Relaxed structures: TiNbCN

One point defect at a time was put into TiNbCN: Ti vacancy (next to 5 C and 1 N); Nb vacancy (next to 1 C and 5 N). The perfect cell has 32 atoms. Its lattice was held, and the atoms relaxed.

TiNbCN (P4mm), relaxed in PBEsol (Quantum ESPRESSO):
{"group": "P4mm", "cell": {"a": 3.072, "c": 8.665}, "sites": [["C", "1a", 0, 0, 0.2508], ["C", "1b", 0.5, 0.5, 0.9992], ["N", "1a", 0, 0, 0.7494], ["N", "1b", 0.5, 0.5, 0.501], ["Nb", "1b", 0.5, 0.5, 0.248], ["Nb", "1b", 0.5, 0.5, 0.7535], ["Ti", "1a", 0, 0, 0.4986], ["Ti", "1a", 0, 0, 0.9995]]}

A neutral Ti vacancy (next to 5 C and 1 N) in TiNbCN (P4mm), 32-atom cell, relaxed in r2SCAN (VASP):
{"group": "I4mm", "cell": {"a": 6.194, "c": 17.468}, "sites": [["C", "2a", 0, 0, 0.3754], ["C", "2a", 0, 0, 0.8677], ["C", "4b", 0, 0.5, 0.3741], ["C", "8c", 0.2476, 0.2476, 0.5014], ["N", "2a", 0, 0, 0.1316], ["N", "2a", 0, 0, 0.6238], ["N", "4b", 0, 0.5, 0.1255], ["N", "8c", 0.2497, 0.2497, 0.2486], ["Nb", "8c", 0.2418, 0.2418, 0.1173], ["Nb", "8c", 0.248, 0.248, 0.8797], ["Ti", "2a", 0, 0, 0.2567], ["Ti", "2a", 0, 0, 0.5007], ["Ti", "2a", 0, 0, 0.7489], ["Ti", "4b", 0, 0.5, 0.2546], ["Ti", "4b", 0, 0.5, 0.4992]]}

A neutral Ti vacancy (next to 5 C and 1 N) in TiNbCN (P4mm), 32-atom cell, relaxed in PBEsol (Quantum ESPRESSO):
{"group": "I4mm", "cell": {"a": 6.144, "c": 17.33}, "sites": [["C", "2a", 0, 0, 0.376], ["C", "2a", 0, 0, 0.8687], ["C", "4b", 0, 0.5, 0.3744], ["C", "8c", 0.2483, 0.2483, 0.5011], ["N", "2a", 0, 0, 0.1312], ["N", "2a", 0, 0, 0.6235], ["N", "4b", 0, 0.5, 0.1254], ["N", "8c", 0.2496, 0.2496, 0.2488], ["Nb", "8c", 0.2428, 0.2428, 0.1187], ["Nb", "8c", 0.2481, 0.2481, 0.8786], ["Ti", "2a", 0, 0, 0.2561], ["Ti", "2a", 0, 0, 0.5008], ["Ti", "2a", 0, 0, 0.7482], ["Ti", "4b", 0, 0.5, 0.2537], ["Ti", "4b", 0, 0.5, 0.4998]]}

A neutral Nb vacancy (next to 1 C and 5 N) in TiNbCN (P4mm), 32-atom cell, relaxed in r2SCAN (VASP):
{"group": "I4mm", "cell": {"a": 6.194, "c": 17.468}, "sites": [["C", "2a", 0, 0, 0.2484], ["C", "2a", 0, 0, 0.7522], ["C", "4b", 0, 0.5, 0.2511], ["C", "8c", 0.2495, 0.2495, 0.1236], ["N", "2a", 0, 0, 0.5001], ["N", "2a", 0, 0, 0.9975], ["N", "4b", 0, 0.5, 0.4983], ["N", "8c", 0.2445, 0.2445, 0.8773], ["Nb", "2a", 0, 0, 0.1229], ["Nb", "2a", 0, 0, 0.6298], ["Nb", "2a", 0, 0, 0.8711], ["Nb", "4b", 0, 0.5, 0.1279], ["Nb", "4b", 0, 0.5, 0.3729], ["Ti", "8c", 0.2389, 0.2389, 0.4978], ["Ti", "8c", 0.2442, 0.2442, 0.2523]]}

A neutral Nb vacancy (next to 1 C and 5 N) in TiNbCN (P4mm), 32-atom cell, relaxed in PBEsol (Quantum ESPRESSO):
{"group": "I4mm", "cell": {"a": 6.144, "c": 17.33}, "sites": [["C", "2a", 0, 0, 0.2493], ["C", "2a", 0, 0, 0.752], ["C", "4b", 0, 0.5, 0.2509], ["C", "8c", 0.2495, 0.2495, 0.124], ["N", "2a", 0, 0, 0.4995], ["N", "2a", 0, 0, 0.9976], ["N", "4b", 0, 0.5, 0.4987], ["N", "8c", 0.2462, 0.2462, 0.8769], ["Nb", "2a", 0, 0, 0.123], ["Nb", "2a", 0, 0, 0.6289], ["Nb", "2a", 0, 0, 0.8721], ["Nb", "4b", 0, 0.5, 0.1269], ["Nb", "4b", 0, 0.5, 0.3737], ["Ti", "8c", 0.2396, 0.2396, 0.4978], ["Ti", "8c", 0.245, 0.245, 0.2523]]}
